TaNb3Mo4 (P2/m)

The starting structure is that of NbMo (Cmmm), with 1/4 of the Nb replaced by Ta in one ordered arrangement.

We optimised the atoms and lattice with plane-wave r2SCAN, keeping the symmetry. For comparison we relaxed it with the hybrid HSE06, PBEsol and the machine-learned potential PET-OMat-S.

Computing times, on virtual CPUs of a shared Intel Xeon server
Method | k-points | One run
r2SCAN | 15×5×8 | 1.7 min on 2 CPUs
PBEsol | 15×5×8 | 2.8 min on 1 CPU
r2SCAN+SOC | 15×5×8 | 1.7 min on 4 CPUs
HSE06 | 12×4×7 | 75 s on 8 CPUs
PET-OMat-S | n/a | under 1 s on 1 CPU
One run is the wall time to compute the 8-atom cell from scratch, at fixed geometry with those k-points, plus any analysis of its bands, orbitals and charges, which differs between methods.

HSE06 tends to make a metal's bands too wide and its moments too large, so a GGA is often nearer to measurement. The density of states is a broadened average over interpolated bands, and can be 20% or more from the value at the Fermi level itself.

{"space_group": "P2/m (No. 10)", "abc_angstrom": [2.812, 8.961, 5.358], "angles": [90, 99.1, 90], "sites": [["Nb", "1d", 0.5, 0, 0], ["Nb", "1e", 0.5, 0.5, 0], ["Nb", "1c", 0, 0, 0.5], ["Mo", "4o", 0.2522, 0.2504, 0.2503], ["Ta", "1f", 0, 0.5, 0.5]]}

At 0 K, PBEsol finds no imaginary vibration at the zone centre.

Property | r2SCAN | HSE06 | PBEsol | PET-OMat-S
Formation energy (eV/atom) | −0.088 | −0.091 | −0.089 | −0.067
Volume per atom (Å³) | 16.67 | 16.47 | 16.29 | 16.92
Bulk modulus (GPa) | 226 | n/a | 235 | 213
Density of states within 0.4 eV of E_F (states/eV per atom) | 0.72 | 0.60 | 0.72 | n/a
Shear modulus (GPa) | 73 | n/a | 84 | 58
Debye temperature from elasticity (K) | 346 | n/a | 368 | 309

It has no band gap in r2SCAN, and the states at the Fermi level are mainly Mo d and Nb d. It has none in HSE06 either.